Relaxed structures: Bi6Te5Se

One point defect at a time was put into Bi6Te5Se: Bi vacancy (site 6 of 6); N interstitial. The perfect cell has 36 atoms. Its lattice was held, and the atoms relaxed.

A neutral Bi vacancy (site 6 of 6) in Bi6Te5Se (P3m1), 36-atom cell, spin-polarized, relaxed in PBE+D3(BJ) (VASP):
{"group": "P31m", "cell": {"a": 7.598, "c": 23.639}, "sites": [["Bi", "1a", 0, 0, 0.2884], ["Bi", "2b", "1/3", "2/3", 0.2851], ["Bi", "2b", "1/3", "2/3", 0.5274], ["Bi", "3c", 0, 0.2806, 0.4663], ["Bi", "3c", 0, 0.3355, 0.7042], ["Bi", "3c", 0, 0.6675, 0.1346], ["Bi", "3c", 0, 0.6677, 0.8761], ["Se", "3c", 0, 0.3315, 0.2112], ["Te", "1a", 0, 0, 0.0613], ["Te", "1a", 0, 0, 0.7903], ["Te", "2b", "1/3", "2/3", 0.0613], ["Te", "2b", "1/3", "2/3", 0.7901], ["Te", "3c", 0, 0.3333, 0.9498], ["Te", "3c", 0, 0.6605, 0.3611], ["Te", "3c", 0, 0.6692, 0.6301]]}

A neutral N interstitial in Bi6Te5Se (P3m1), 36-atom cell, relaxed in PBE+D3(BJ) (VASP):
37
Lattice="6.5805 3.7992 0 6.5805 -3.7992 0 0 0 -23.6391" pbc="T T T"
Te 8.818 -2.376 -22.29
Te 10.854 1.15 -22.29
Te 6.508 1.308 -22.259
Bi 6.473 -1.326 -20.682
Bi 2.191 -1.144 -20.682
Bi 4.402 2.524 -20.285
Se 8.247 0.304 -18.949
Se 6.653 -3.755 -18.741
Se 4.385 -0.085 -18.741
N 9.759 -0.569 -18.248
Bi 10.988 1.074 -16.993
Bi 2.37 1.345 -16.993
Bi 6.537 1.291 -16.826
Te 6.654 -1.272 -15.232
Te 8.815 2.472 -15.232
Te 10.952 -1.257 -15.017
Bi 6.609 -3.78 -12.754
Bi 4.385 -0.035 -12.754
Bi 8.745 0.017 -12.761
Bi 8.792 -2.518 -11.062
Bi 10.964 1.243 -11.062
Bi 6.554 1.282 -11.073
Te 6.545 -1.252 -8.642
Te 10.94 -1.25 -8.626
Te 2.164 -1.243 -8.642
Bi 6.555 -3.779 -6.877
Bi 4.357 0.012 -6.877
Bi 8.735 0.022 -6.886
Te 8.744 -2.498 -4.907
Te 6.547 1.285 -4.907
Te 10.922 1.275 -4.907
Bi 6.537 -1.251 -2.872
Bi 2.158 -1.236 -2.872
Bi 10.93 -1.245 -2.842
Te 8.713 0.035 -1.166
Te 6.557 -3.771 -1.131
Te 4.35 0.006 -1.131
